Tetragonal Cu3AgIn5 from first principles

This crystal was built from Au3AgIn5 (I-4m2; itself made from AuIn2 by substitution) by replacing Au by Cu.

The geometry is from r2SCAN (VASP, 500 eV cutoff) under symmetry constraints. Values from PBEsol (VASP), the machine-learned potential PET-OMat-S and MS2 (GPAW) follow a separate relaxation.

Computing times, on virtual CPUs of a shared Intel Xeon server
Method | k-points | One run
r2SCAN (VASP) | 7×7×7 | not given
PBEsol (VASP) | 7×7×7 | not given
SCAN+rVV10 (VASP) | 7×7×7 | not given
MS2 (GPAW) | 7×7×7 | 12 min on 8 CPUs
PET-OMat-S | n/a | under 1 s on 1 CPU
One run is the wall time to compute the 9-atom cell from scratch, at fixed geometry with those k-points, plus any analysis of its bands, orbitals and charges, which differs between methods.

Optical values are for the mean permittivity over polarisations, from direct transitions, broadened by 0.1 eV or more, and lack excitons, local fields and phonons. They have a k-mesh of their own (10×10×10), which can leave them a few per cent off. Free electrons have Gaussian fillings of 0.2 eV here, and an assumed damping of 0.1 eV. In tests on known metals, the reflectance of orange or red light was typically 5 points off, but up to 30 in coloured ones such as copper and gold. In tests on known crystals, the index and extinction at 193 nm were typically 0.1 off, and at times 0.6. The density of states is a broadened average over interpolated bands, and can be 20% or more from the value at the Fermi level itself.

The crystal is tetragonal (I-4m2). Its primitive cell in POSCAR format:
Cu3AgIn5
1.0
0 -4.4204 0
-4.4204 0 0
2.2102 -2.2102 -9.3128
Ag In Cu
1 5 3
Direct
0.25 0.25 0.5
0.0884 0.4116 0.8232
0.4116 0.0884 0.1768
0.5827 0.9173 0.8346
0.75 0.75 0.5
0.9173 0.5827 0.1654
0.832 0.168 0.3361
0.168 0.832 0.6639
0.5 0.5 0

Formation energy (eV/atom): r2SCAN gives −0.025, PBEsol gives 0.012, PET-OMat-S gives 0.013, MS2 gives −0.019
Volume per atom (Å³): r2SCAN gives 20.22, PBEsol gives 19.78, PET-OMat-S gives 20.95, MS2 gives 19.60
Reflectance at 589 nm (%): r2SCAN gives 72.4, PBEsol gives 73.2
Refractive index at 589 nm: r2SCAN gives 1.93, PBEsol gives 1.99
Extinction coefficient at 193 nm: r2SCAN gives 1.73, PBEsol gives 1.71
Bulk modulus (GPa): PET-OMat-S gives 58
Density of states at E_F (states/eV per atom): r2SCAN gives 0.30, PBEsol gives 0.30, MS2 gives 0.30

It has no band gap in r2SCAN.

At 0 K, PET-OMat-S finds no imaginary vibration in a supercell of 36 atoms.